Tetragonal Ti5SiMo2Ru4 from first principles

This crystal was modelled from Ti3MoRu2 (P4/mmm) by replacing 16.7% of the Ti by Si in an ordered pattern.

We optimised the atoms and lattice with plane-wave r2SCAN, keeping the symmetry. For comparison we relaxed it with PBEsol and the machine-learned potential SevenNet-0.

Computing times, on virtual CPUs of a shared AMD EPYC server
Method | k-points | One run
r2SCAN | 8×8×8 | 91 s on 1 CPU
PBEsol | 8×8×8 | 73 s on 1 CPU
SevenNet-0 | n/a | under 1 s on 1 CPU
One run is the wall time to compute the 12-atom cell from scratch, at fixed geometry with those k-points, plus any analysis of its bands, orbitals and charges, which differs between methods.

The density of states is a broadened average over interpolated bands, and can be 20% or more from the value at the Fermi level itself.

The crystal is tetragonal, I4/mmm (No. 139), with a = 4.306 Å, c = 18.704 Å. Its sites are Si 2a (0, 0, 0); Ti 2b (0, 0, 1/2), 4e (0, 0, 0.1602), 4e (0, 0, 0.3371); Mo 4d (0, 1/2, 1/4); Ru 8g (0, 1/2, 0.0799).

Formation energy (eV/atom): r2SCAN gives −0.598, PBEsol gives −0.565, SevenNet-0 gives −0.649
Volume per atom (Å³): r2SCAN gives 14.45, PBEsol gives 14.17, SevenNet-0 gives 14.70
Bulk modulus (GPa): PBEsol gives 224, SevenNet-0 gives 202
Density of states within 0.4 eV of E_F (states/eV per atom): r2SCAN gives 0.63, PBEsol gives 0.64
Shear modulus (GPa): PBEsol gives 96, SevenNet-0 gives 49
Debye temperature from elasticity (K): PBEsol gives 465, SevenNet-0 gives 336

It has no band gap in r2SCAN, and the states at the Fermi level are mainly Ti d and Mo d.

At 0 K, r2SCAN finds no imaginary vibration at the zone centre. Its r2SCAN energy of mixing from Ti3MoRu2 and Si3MoRu2 in the P4/mmm structure is −41 meV/atom.